Relaxed structures: BaSrBiSbO6

In BaSrBiSbO6, every Sb atom was replaced by V or As. Each began in the structure of BaSrBiSbO6, and the atoms and the lattice relaxed within its symmetry.

BaSrBiSbO6 (R3), relaxed in HSE06 (our DFT code):
{"group": "R3", "cell": {"a": 6.034, "c": 14.469}, "sites": [["Ba", "3a", 0, 0, 0.0002], ["Bi", "3a", 0, 0, 0.7486], ["O", "9b", 0.0336, 0.5768, 0.9986], ["O", "9b", 0.1036, 0.3654, 0.8387], ["Sb", "3a", 0, 0, 0.2493], ["Sr", "3a", 0, 0, 0.4873]]}

BaSrBiSbO6 (R3), relaxed in LDA (VASP):
{"group": "R3", "cell": {"a": 5.999, "c": 14.259}, "sites": [["Ba", "3a", 0, 0, 0.0007], ["Bi", "3a", 0, 0, 0.7491], ["O", "9b", 0.034, 0.5828, 0.9998], ["O", "9b", 0.0972, 0.3648, 0.8374], ["Sb", "3a", 0, 0, 0.2492], ["Sr", "3a", 0, 0, 0.4869]]}

BaSrBiSbO6 (R3), relaxed in SCAN (VASP):
{"group": "R3", "cell": {"a": 6.044, "c": 14.447}, "sites": [["Ba", "3a", 0, 0, 0.0003], ["Bi", "3a", 0, 0, 0.749], ["O", "9b", 0.0333, 0.5764, 0.9984], ["O", "9b", 0.1036, 0.3653, 0.8382], ["Sb", "3a", 0, 0, 0.2493], ["Sr", "3a", 0, 0, 0.489]]}

BaSrBiSbO6 (R3), relaxed in LC-ωPBE (our DFT code):
{"group": "R3", "cell": {"a": 6.008, "c": 14.426}, "sites": [["Ba", "3a", 0, 0, 0.0002], ["Bi", "3a", 0, 0, 0.7487], ["O", "9b", 0.0323, 0.5709, 0.9977], ["O", "9b", 0.1088, 0.3652, 0.8389], ["Sb", "3a", 0, 0, 0.2494], ["Sr", "3a", 0, 0, 0.4895]]}

BaSrBiVO6 (R3), relaxed in PBEsol (our DFT code):
{"group": "R3", "cell": {"a": 5.931, "c": 14.316}, "sites": [["Ba", "3a", 0, 0, 0.9901], ["Bi", "3a", 0, 0, 0.7383], ["O", "9b", 0.0363, 0.5767, 0.0029], ["O", "9b", 0.1087, 0.3812, 0.8481], ["Sr", "3a", 0, 0, 0.4768], ["V", "3a", 0, 0, 0.2394]]}

BaSrBiVO6 (R3), relaxed in r2SCAN (our DFT code):
{"group": "R3", "cell": {"a": 5.966, "c": 14.477}, "sites": [["Ba", "3a", 0, 0, 0.9898], ["Bi", "3a", 0, 0, 0.7372], ["O", "9b", 0.0327, 0.571, 0.0029], ["O", "9b", 0.1118, 0.3836, 0.8488], ["Sr", "3a", 0, 0, 0.4767], ["V", "3a", 0, 0, 0.2389]]}

BaSrBiVO6 (R3), relaxed in LDA (VASP):
{"group": "R3", "cell": {"a": 5.877, "c": 14.023}, "sites": [["Ba", "3a", 0, 0, 0.9927], ["Bi", "3a", 0, 0, 0.7408], ["O", "9b", 0.0386, 0.5759, 0.0016], ["O", "9b", 0.108, 0.3789, 0.846], ["Sr", "3a", 0, 0, 0.4804], ["V", "3a", 0, 0, 0.241]]}

BaSrBiVO6 (R3), relaxed in SCAN (VASP):
{"group": "R3", "cell": {"a": 5.956, "c": 14.378}, "sites": [["Ba", "3a", 0, 0, 0.991], ["Bi", "3a", 0, 0, 0.7389], ["O", "9b", 0.0351, 0.5718, 0.002], ["O", "9b", 0.1122, 0.381, 0.8475], ["Sr", "3a", 0, 0, 0.4788], ["V", "3a", 0, 0, 0.2403]]}

BaSrBiVO6 (R3), relaxed in LC-ωPBE (our DFT code):
{"group": "R3", "cell": {"a": 5.948, "c": 14.658}, "sites": [["Ba", "3a", 0, 0, 0.9863], ["Bi", "3a", 0, 0, 0.7352], ["O", "9b", 0.0264, 0.568, 0.0035], ["O", "9b", 0.1141, 0.3897, 0.8514], ["Sr", "3a", 0, 0, 0.4732], ["V", "3a", 0, 0, 0.2378]]}

BaSrBiAsO6 (R3), relaxed in PBEsol (our DFT code):
{"group": "R3", "cell": {"a": 5.874, "c": 14.033}, "sites": [["As", "3a", 0, 0, 0.2494], ["Ba", "3a", 0, 0, 0.0003], ["Bi", "3a", 0, 0, 0.7489], ["O", "9b", 0.0405, 0.5668, 0.9948], ["O", "9b", 0.124, 0.3741, 0.8408], ["Sr", "3a", 0, 0, 0.4922]]}

BaSrBiAsO6 (R3), relaxed in r2SCAN (our DFT code):
{"group": "R3", "cell": {"a": 5.878, "c": 14.129}, "sites": [["As", "3a", 0, 0, 0.2494], ["Ba", "3a", 0, 0, 0], ["Bi", "3a", 0, 0, 0.7489], ["O", "9b", 0.0398, 0.5593, 0.9937], ["O", "9b", 0.1319, 0.3737, 0.8414], ["Sr", "3a", 0, 0, 0.4939]]}

BaSrBiAsO6 (R3), relaxed in LDA (VASP):
{"group": "R3", "cell": {"a": 5.835, "c": 13.911}, "sites": [["As", "3a", 0, 0, 0.2495], ["Ba", "3a", 0, 0, 0.0003], ["Bi", "3a", 0, 0, 0.7493], ["O", "9b", 0.0403, 0.5676, 0.9948], ["O", "9b", 0.1225, 0.374, 0.8404], ["Sr", "3a", 0, 0, 0.4927]]}

BaSrBiAsO6 (R3), relaxed in SCAN (VASP):
{"group": "R3", "cell": {"a": 5.878, "c": 14.123}, "sites": [["As", "3a", 0, 0, 0.2495], ["Ba", "3a", 0, 0, 0.0001], ["Bi", "3a", 0, 0, 0.7492], ["O", "9b", 0.0396, 0.5605, 0.9936], ["O", "9b", 0.1303, 0.3736, 0.8411], ["Sr", "3a", 0, 0, 0.4945]]}

BaSrBiAsO6 (R3), relaxed in LC-ωPBE (our DFT code):
{"group": "R3", "cell": {"a": 5.828, "c": 14.108}, "sites": [["As", "3a", 0, 0, 0.2496], ["Ba", "3a", 0, 0, 0.9999], ["Bi", "3a", 0, 0, 0.7492], ["O", "9b", 0.039, 0.5506, 0.9923], ["O", "9b", 0.1429, 0.3729, 0.8419], ["Sr", "3a", 0, 0, 0.496]]}

BaSrBiVO6 (R3), held on the lattice of BaSrBiSbO6, relaxed in HSE06 (our DFT code):
{"group": "R3", "cell": {"a": 6.034, "c": 14.469}, "sites": [["Ba", "3a", 0, 0, 0.9884], ["Bi", "3a", 0, 0, 0.7358], ["O", "9b", 0.0287, 0.5748, 0.0045], ["O", "9b", 0.1125, 0.3917, 0.8499], ["Sr", "3a", 0, 0, 0.4728], ["V", "3a", 0, 0, 0.2375]]}

BaSrBiVO6 (R3), held on the lattice of BaSrBiSbO6, relaxed in PBEsol (our DFT code):
{"group": "R3", "cell": {"a": 6.039, "c": 14.404}, "sites": [["Ba", "3a", 0, 0, 0.9892], ["Bi", "3a", 0, 0, 0.7366], ["O", "9b", 0.0342, 0.5796, 0.0044], ["O", "9b", 0.1099, 0.3872, 0.8489], ["Sr", "3a", 0, 0, 0.4736], ["V", "3a", 0, 0, 0.2381]]}

BaSrBiVO6 (R3), held on the lattice of BaSrBiSbO6, relaxed in r2SCAN (our DFT code):
{"group": "R3", "cell": {"a": 6.049, "c": 14.472}, "sites": [["Ba", "3a", 0, 0, 0.9898], ["Bi", "3a", 0, 0, 0.7363], ["O", "9b", 0.0311, 0.5735, 0.0039], ["O", "9b", 0.1124, 0.3885, 0.8489], ["Sr", "3a", 0, 0, 0.4749], ["V", "3a", 0, 0, 0.238]]}

BaSrBiVO6 (R3), held on the lattice of BaSrBiSbO6, relaxed in LDA (VASP):
{"group": "R3", "cell": {"a": 6.0, "c": 14.258}, "sites": [["Ba", "3a", 0, 0, 0.9903], ["Bi", "3a", 0, 0, 0.7376], ["O", "9b", 0.0364, 0.5789, 0.0035], ["O", "9b", 0.1096, 0.3851, 0.8481], ["Sr", "3a", 0, 0, 0.4754], ["V", "3a", 0, 0, 0.2393]]}

BaSrBiVO6 (R3), held on the lattice of BaSrBiSbO6, relaxed in SCAN (VASP):
{"group": "R3", "cell": {"a": 6.044, "c": 14.447}, "sites": [["Ba", "3a", 0, 0, 0.9903], ["Bi", "3a", 0, 0, 0.7372], ["O", "9b", 0.0336, 0.5743, 0.0032], ["O", "9b", 0.113, 0.386, 0.8483], ["Sr", "3a", 0, 0, 0.4761], ["V", "3a", 0, 0, 0.2393]]}

BaSrBiVO6 (R3), held on the lattice of BaSrBiSbO6, relaxed in LC-ωPBE (our DFT code):
{"group": "R3", "cell": {"a": 6.009, "c": 14.426}, "sites": [["Ba", "3a", 0, 0, 0.9886], ["Bi", "3a", 0, 0, 0.736], ["O", "9b", 0.0249, 0.5695, 0.004], ["O", "9b", 0.1149, 0.3935, 0.8499], ["Sr", "3a", 0, 0, 0.4742], ["V", "3a", 0, 0, 0.2371]]}
